Relaxed structures: Ba3SrNb2O9

The amount of Re in Ba3SrNb2O9 was varied, by putting it in place of one Nb atom in cells of 45 and 30 atoms. In each cell the atoms and the lattice relaxed.

Ba3SrNb2O9 (P-3m1), relaxed in r2SCAN+rVV10:
{"group": "P-3m1", "cell": {"a": 5.943, "c": 7.571}, "sites": [["Ba", "1a", 0, 0, 0], ["Ba", "2d", "1/3", "2/3", 0.3045], ["Nb", "2d", "1/3", "2/3", 0.8332], ["O", "3e", 0, 0.5, 0], ["O", "6i", 0.1773, 0.3546, 0.7005], ["Sr", "1b", 0, 0, 0.5]]}

Re substituting for Nb in Ba3SrNb2O9 (P-3m1), 16.7% Re, spin-polarized, relaxed in r2SCAN (doubtful: the cells may differ in a second way, such as a distortion that only some of them made, so their differences needn't come from the stated change):
{"group": "R3", "cell": {"a": 10.323, "c": 22.647}, "sites": [["Ba", "3a", 0, 0, 0.2309], ["Ba", "3a", 0, 0, 0.5638], ["Ba", "3a", 0, 0, 0.8999], ["Ba", "9b", 0.0003, 0.6664, 0.6669], ["Ba", "9b", 0.0012, 0.33, 0.1017], ["Nb", "3a", 0, 0, 0.3892], ["Nb", "3a", 0, 0, 0.7224], ["Nb", "9b", 0.0014, 0.3346, 0.2778], ["O", "9b", 0.0138, 0.1724, 0.0016], ["O", "9b", 0.0159, 0.1745, 0.6662], ["O", "9b", 0.0171, 0.1758, 0.3335], ["O", "9b", 0.1601, 0.1447, 0.0994], ["O", "9b", 0.1646, 0.3564, 0.2322], ["O", "9b", 0.1666, 0.3553, 0.9011], ["O", "9b", 0.1667, 0.1421, 0.4337], ["O", "9b", 0.1672, 0.1434, 0.7661], ["O", "9b", 0.168, 0.3575, 0.5672], ["Re", "3a", 0, 0, 0.0527], ["Sr", "9b", 0.0017, 0.668, 0.8329]]}

Re substituting for Nb in Ba3SrNb2O9 (P-3m1), 16.7% Re, spin-polarized, relaxed in PBEsol:
{"group": "R3", "cell": {"a": 10.21, "c": 22.903}, "sites": [["Ba", "3a", 0, 0, 0.2378], ["Ba", "3a", 0, 0, 0.5692], ["Ba", "3a", 0, 0, 0.9021], ["Ba", "9b", 0.0002, 0.666, 0.3335], ["Ba", "9b", 0.0013, 0.3298, 0.4307], ["Nb", "3a", 0, 0, 0.0558], ["Nb", "3a", 0, 0, 0.7228], ["Nb", "9b", 0.0008, 0.3341, 0.611], ["O", "9b", 0, 0.4934, 0.9031], ["O", "9b", 0.0001, 0.8462, 0.4316], ["O", "9b", 0.0034, 0.1685, 0.6667], ["O", "9b", 0.0056, 0.8441, 0.0981], ["O", "9b", 0.155, 0.3344, 0.5658], ["O", "9b", 0.1608, 0.156, 0.7655], ["O", "9b", 0.1616, 0.3366, 0.9022], ["O", "9b", 0.1653, 0.0001, 0.3351], ["O", "9b", 0.1675, 0.0022, 0.9994], ["Re", "3a", 0, 0, 0.3859], ["Sr", "9b", 0.0024, 0.6681, 0.1662]]}

Re substituting for Nb in Ba3SrNb2O9 (P-3m1), 25% Re, spin-polarized, relaxed in r2SCAN:
30
Lattice="5.9478 0 0 -2.9739 5.151 0 0 0 15.134" pbc="T T T"
Ba 0 0 0.023
O 2.974 0.002 0.015
O 1.489 2.574 0.015
O 4.459 2.574 0.015
Nb 2.974 1.717 1.288
O 1.583 0.914 2.296
O 4.365 0.914 2.296
O 2.974 3.323 2.296
Ba 0 3.434 2.352
Sr 0 0 3.831
Ba 2.974 1.717 5.223
O 0 1.86 5.307
O -1.363 4.221 5.307
O 1.363 4.221 5.307
Re 0 3.434 6.359
Ba 0 0 7.536
O -1.475 2.582 7.521
O 1.475 2.582 7.521
O 0 5.138 7.521
Nb 2.974 1.717 8.788
O 1.582 0.913 9.792
O 4.366 0.913 9.792
O 2.974 3.324 9.792
Ba 0 3.434 9.832
Sr 0 0 11.339
Ba 2.974 1.717 12.874
O 0 1.827 12.874
O -1.392 4.238 12.874
O 1.392 4.238 12.874
Nb 0 3.434 13.882

Re substituting for Nb in Ba3SrNb2O9 (P-3m1), 25% Re, spin-polarized, relaxed in PBEsol:
30
Lattice="5.8901 0 0 -2.945 5.101 0 0 0 15.2026" pbc="T T T"
Ba 0 0 0.025
O 2.945 0.002 0.02
O 1.474 2.55 0.02
O 4.416 2.55 0.02
Nb 2.945 1.7 1.302
O 1.55 0.895 2.292
O 4.34 0.895 2.292
O 2.945 3.311 2.292
Ba 0 3.401 2.284
Sr 0 0 3.851
Ba 2.945 1.7 5.304
O 0 1.829 5.347
O -1.361 4.187 5.347
O 1.361 4.187 5.347
Re 0 3.401 6.391
Ba 0 0 7.576
O -1.458 2.559 7.551
O 1.458 2.559 7.551
O 0 5.084 7.551
Nb 2.945 1.7 8.822
O 1.548 0.894 9.812
O 4.342 0.894 9.812
O 2.945 3.314 9.812
Ba 0 3.401 9.805
Sr 0 0 11.388
Ba 2.945 1.7 13.01
O 0 1.787 12.956
O -1.398 4.208 12.956
O 1.398 4.208 12.956
Nb 0 3.401 13.943

Re substituting for Nb in Ba3SrNb2O9 (P-3m1), 25% Re, spin-polarized, relaxed in r2SCAN+rVV10:
30
Lattice="5.9326 0 0 -2.9663 5.1378 0 0 0 15.002" pbc="T T T"
Ba 0 0 0.022
O 2.966 0.002 0.013
O 1.485 2.568 0.013
O 4.447 2.568 0.013
Nb 2.966 1.713 1.269
O 1.58 0.912 2.288
O 4.352 0.912 2.288
O 2.966 3.313 2.288
Ba 0 3.425 2.38
Sr 0 0 3.798
Ba 2.966 1.713 5.135
O 0 1.858 5.249
O -1.358 4.209 5.249
O 1.358 4.209 5.249
Re 0 3.425 6.309
Ba 0 0 7.474
O -1.472 2.576 7.457
O 1.472 2.576 7.457
O 0 5.125 7.457
Nb 2.966 1.713 8.705
O 1.58 0.912 9.72
O 4.353 0.912 9.72
O 2.966 3.314 9.72
Ba 0 3.425 9.8
Sr 0 0 11.239
Ba 2.966 1.713 12.708
O 0 1.824 12.747
O -1.386 4.226 12.747
O 1.386 4.226 12.747
Nb 0 3.425 13.767
